Relaxed structures: LuScO3

Films of LuScO3 with (11-20) faces were cut to different thicknesses. Each has the bulk's composition, and bare surfaces. The in-plane lattice was held at the bulk's, and all atoms relaxed.

The (11-20) surface of LuScO3 (P3m1), 3.4 Å film, relaxed in LDA (VASP):
10
Lattice="5.5062 0 0 0 5.9373 0 0 0 14.7139" pbc="T T F"
O 1.99 2.979 6.314
O 3.44 0.949 6.41
Lu 4.118 3.024 6.636
Sc 1.437 0.944 6.817
O 0.028 4.968 6.866
O 0.028 2 7.848
Sc 1.437 3.913 7.897
Lu 4.118 0.055 8.078
O 3.44 3.918 8.304
O 1.99 0.01 8.4

The (11-20) surface of LuScO3 (P3m1), 5.1 Å film, relaxed in LDA (VASP):
15
Lattice="5.5062 0 0 0 5.9373 0 0 0 16.4277" pbc="T T F"
O 3.663 0.959 6.215
Sc 1.751 0.903 6.418
O 1.855 2.803 6.458
Lu 4.072 3.075 6.608
O 5.481 4.801 6.813
Lu 4.294 0.074 8.214
O 1.988 0.269 8.214
O 5.135 2.199 8.214
Sc 1.225 3.917 8.214
O 3.272 4.08 8.214
O 5.481 4.801 9.615
Lu 4.072 3.075 9.82
Sc 1.751 0.903 10.009
O 1.855 2.803 9.97
O 3.663 0.959 10.213

The (11-20) surface of LuScO3 (P3m1), 6.9 Å film, relaxed in LDA (VASP):
20
Lattice="5.5062 0 0 0 5.9373 0 0 0 18.1416" pbc="T T F"
O 1.916 2.913 6.333
O 3.409 0.899 6.42
Lu 4.049 2.889 6.48
Sc 1.415 0.923 6.805
O 0.189 5.142 6.789
Sc 1.441 3.965 7.949
O 5.415 2 7.974
O 3.564 3.969 8.095
Lu 4.181 0.045 8.172
O 1.952 0.016 8.446
O 1.952 2.984 9.695
O 3.564 1 10.047
Lu 4.181 3.013 9.969
Sc 1.441 0.996 10.192
O 5.415 4.968 10.167
Sc 1.415 3.892 11.337
O 0.189 2.173 11.353
O 3.409 3.867 11.722
Lu 4.049 5.858 11.661
O 1.916 5.882 11.809
